Crystal record: La2LuScO6 (P-6m2)

This crystal was modelled from Y2LuScO6 (P-6m2; itself made from YScO3 by substitution) by replacing Y by La.

How was it computed?
The geometry is from PBEsol (VASP, 520 eV cutoff) under symmetry constraints. Single-point runs followed with the hybrid HSE06 (VASP). Values from the machine-learned potential SevenNet-l3i5 follow a separate relaxation.

Computing times, on virtual CPUs of a shared server
Method | k-points | One run
PBEsol (VASP) | 8×8×2 | 4.1 min on 1 CPU
HSE06 (VASP) | 4×4×1 | 6.2 min on 2 CPUs
SevenNet-l3i5 | n/a | under 1 s on 1 CPU
One run is the wall time to compute the 10-atom cell from scratch, at fixed geometry with those k-points, plus any analysis of its bands, orbitals and charges, which differs between methods.

The HSE06 k-mesh misses a band edge, which was reached by a step of 0.60 eV along the PBEsol bands.

Where are the atoms?
{"space_group": "P-6m2 (No. 187)", "abc_angstrom": [3.765, 3.765, 12.468], "angles": [90, 90, 120], "sites": [["O", "2i", 0.6667, 0.3333, 0.3268], ["O", "1b", 0, 0, 0.5], ["O", "1a", 0, 0, 0], ["O", "2h", 0.3333, 0.6667, 0.1614], ["Sc", "1c", 0.3333, 0.6667, 0], ["La", "2g", 0, 0, 0.2431], ["Lu", "1f", 0.6667, 0.3333, 0.5]]}

What is known of its stability?
At 0 K, PBEsol finds no imaginary vibration at the zone centre, though SevenNet-l3i5 finds it unstable, with imaginary vibration in a supercell of 40 atoms (down to 51i cm⁻¹).

What does the calculation predict?
Property | Method and value
Band gap (eV) | PBEsol gives 3.14, HSE06 gives 4.88
Formation energy (eV/atom) | PBEsol gives −3.554, SevenNet-l3i5 gives −3.514
Volume per atom (Å³) | PBEsol gives 15.31, SevenNet-l3i5 gives 15.75
Mean static permittivity | PBEsol gives 19.6
Bulk modulus (GPa) | PBEsol gives 144, SevenNet-l3i5 gives 130
Harmonic-mean electron mass (m_e) | PBEsol gives 1.003

In PBEsol the gap is indirect; the valence edge is mainly O p; the conduction edge is mainly Sc d.